Crystal record: Fe5Co6Ga (Cmmm)

Fe5Co6Ga was modelled from Mn5Co6Ga (Cmmm) by replacing Mn by Fe.

We optimised the atoms and lattice with plane-wave PBEsol, keeping the symmetry. For comparison we relaxed it with the hybrid HSEsol, the machine-learned potential MACE-MPA-0 and r2SCAN.

Computing times, on virtual CPUs of a shared AMD EPYC server
Method | k-points | One run
PBEsol | 8×8×5 | 2.3 min on 1 CPU
r2SCAN | 8×8×5 | 50 s on 2 CPUs
HSEsol | 8×8×5 | 87 s on 16 CPUs
MACE-MPA-0 | n/a | under 1 s on 1 CPU
PBEsol+DMFT (w2dynamics) | 10×6×10 | not given
One run is the wall time to compute the 12-atom cell from scratch, at fixed geometry with those k-points, plus any analysis of its bands, orbitals and charges, which differs between methods. DMFT's k-points and times are for primitive cells, which can have fewer atoms, and one run covers its bands and all the iterations of its loop.

HSEsol tends to make a metal's bands too wide and its moments too large, so a GGA is often nearer to measurement. HSEsol is HSE06's screened hybrid on PBEsol in place of PBE. The density of states is a broadened average over interpolated bands, and can be 20% or more from the value at the Fermi level itself. The spins were started parallel, and another order may lie lower.

Property | PBEsol | HSEsol | MACE-MPA-0 | r2SCAN
Formation energy (eV/atom) | −0.093 | n/a | −0.108 | −0.251
Spin moment per atom (μB) | 1.93 | 2.08 | n/a | 2.07
Volume per atom (Å³) | 11.08 | 11.34 | 11.74 | 11.48
Bulk modulus (GPa) | 213 | n/a | 206 | 203
Density of states within 0.4 eV of E_F (states/eV per atom) | 0.77 | 0.15 | n/a | 0.27
Shear modulus (GPa) | 100 | n/a | 107 | 119
Debye temperature from elasticity (K) | 504 | n/a | 523 | 549
Highest phonon at Γ (cm⁻¹) | 301 | n/a | 265 | 307

It has no band gap in PBEsol, and the states at the Fermi level are mainly Fe d and Co d. It has none in HSEsol either. Dynamical mean-field theory (PBEsol+DMFT in w2dynamics; U = 7.3 eV and J = 0.88 eV on Co d; U = 6.6 eV and J = 0.82 eV on Fe d) describes the paramagnet at 600 K. Such results depend on U and J. The paramagnet is a bad metal, in which d electrons of Fe scatter too strongly to form quasiparticles, so it has no mass enhancement. It has unscreened d moments of up to 2.4 μB.

At 0 K, PBEsol finds no imaginary vibration at the zone centre.

The crystal is orthorhombic (Cmmm). Its primitive cell in POSCAR format:
Fe5Co6Ga
1.0
1.9863 -5.9701 0
1.9863 5.9701 0
0 0 5.6059
Fe Co Ga
5 6 1
Direct
0 0 0
0.6674 0.3326 0
0.3326 0.6674 0
0.6661 0.3339 0.5
0.3339 0.6661 0.5
0.5 0.5 0.2451
0.5 0.5 0.7549
0.8314 0.1686 0.2478
0.1686 0.8314 0.7522
0.1686 0.8314 0.2478
0.8314 0.1686 0.7522
0 0 0.5